Trigonal Ga6P5Sb from first principles

Ga6P5Sb was built from In6P5Sb (P3m1; itself made from InP by substitution) by replacing In by Ga.

We optimised the atoms and lattice with plane-wave r2SCAN in our DFT code, keeping the symmetry. We then ran the hybrid HSE06 (VASP) on the result.

Computing times, on virtual CPUs of a shared AMD EPYC server
Method | k-points | One run
r2SCAN (our DFT code) | 7×7×1 | 42 s on 1 CPU
TPSS (VASP) | 7×7×1 | not given
MS-B86bl (VASP) | 7×7×1 | not given
revM11 (VASP) | 4×4×1 | not given
HSE06 (VASP) | 4×4×1 | not given
One run is the wall time to compute the 12-atom cell from scratch, at fixed geometry with those k-points, plus any analysis of its bands, orbitals and charges, which differs between methods.

Spin-orbit coupling is left out of the properties listed below, though the crystal holds Sb. The formation energy's elemental references include orthorhombic P. For the thermal conductivity, force constants were fitted to randomly displaced supercells, with k-meshes of their own, for the phonons' Boltzmann equation with three-phonon, four-phonon and isotope scattering. The crystal is perfect, ordered and at its 0 K volume, and conduction and scattering by electrons are left out. With r2SCAN or PBEsol, half of about 90 measured crystals came within a fifth and nine in ten within a factor of 2, not counting the softest and most anharmonic, for which no value is given. Where a gap was too narrow for Born charges, long-range dipole forces are left out, which in tests changed a value by up to about 10%. A random alloy can conduct several times less than an ordered one, and tens of times less if its masses differ widely. A learned potential lacks long-range dipole forces, and is typically 10 to 25% from DFT.

The crystal is trigonal (P3m1). Its primitive cell in extended XYZ format, in Å:
12
Lattice="3.9207 0 0 -1.9603 3.3954 0 0 0 19.4448" pbc="T T T"
P 1.96 1.132 5.669
P 0 2.264 2.525
P 1.96 1.132 11.959
P 0 2.264 8.812
P 1.96 1.132 18.826
Ga 1.96 1.132 3.296
Ga 0 2.264 0.151
Ga 1.96 1.132 9.578
Ga 0 2.264 6.435
Ga 1.96 1.132 16.48
Ga 0 2.264 12.718
Sb 0 2.264 15.359

Band gap (eV): r2SCAN gives 0.00, HSE06 gives 0.28
Formation energy (eV/atom): r2SCAN gives −0.413
Volume per atom (Å³): r2SCAN gives 21.57
Mean lattice thermal conductivity at 300 K (W/(m K)): r2SCAN gives 31.6

It has no band gap in r2SCAN. revM11 typically makes a semiconductor's gap 4.3 eV too wide. The hybrid revM11 in the program VASP disagrees on the band gap, giving 4.69 eV. The machine-learned potential PET-OMat-S disagrees on the mean lattice thermal conductivity at 300 K, giving 16.3 W/(m K).

At 0 K, r2SCAN finds no imaginary vibration at the zone centre.